Computed properties of LaPdInO4 (I4mm)

The starting structure is that of La2CuO4 (I4/mmm), with half of the La replaced by In and Cu replaced by Pd in one ordered arrangement.

How was it computed?
Quantum ESPRESSO relaxed the cell in PBE, with GBRV 1.5 ultrasoft PBE pseudopotentials, cutoffs of 50 Ry for the orbitals and 400 Ry for the density, and Gaussian smearing of 0.1 eV. A copy was also relaxed with the machine-learned potential MACE-MPA-0.

Computing times, on virtual CPUs of a shared server
Method | k-points | One run
PBE (Quantum ESPRESSO) | 10×10×10 | 2.3 min on 8 CPUs
r2SCAN (VASP) | 10×10×10 | not given
MACE-MPA-0 | n/a | under 1 s on 1 CPU
One run is the wall time to compute the 7-atom cell from scratch, at fixed geometry with those k-points, plus any analysis of its bands, orbitals and charges, which differs between methods.

A machine-learned potential finds that this structure, once disturbed, distorts and gains at least 92 meV per atom. The density of states is a broadened average over interpolated bands, and can be 20% or more from the value at the Fermi level itself. The orbitals' densities at the program's own Fermi level add up to more than the PBE density of states. Two such values in three are over 10% too low, and some by half.

Where are the atoms?
The crystal is tetragonal (I4mm). Its primitive cell in extended XYZ format, in Å:
7
Lattice="0 -3.9963 0 -3.9963 0 0 1.9982 -1.9982 -6.0708" pbc="T T T"
O 0 -1.998 -5.908
O -1.998 -3.996 -5.908
O -1.998 -3.996 -3.143
O 0 -1.998 -3.143
Pd 0 -3.996 -0.165
In 0 -3.996 -4.167
La -1.998 -1.998 -1.849

What does the calculation predict?
Property | Method and value
Formation energy (eV/atom) | PBE gives −1.691, MACE-MPA-0 gives −1.895
Volume per atom (Å³) | PBE gives 13.85, MACE-MPA-0 gives 13.74
Density of states at E_F (states/eV per atom) | PBE gives 0.11

It has no band gap in PBE, and the states at the Fermi level are mainly O p and Pd d.

What is known of its stability?
At 0 K, MACE-MPA-0 finds it unstable, with imaginary vibration at the zone centre (down to 85i cm⁻¹).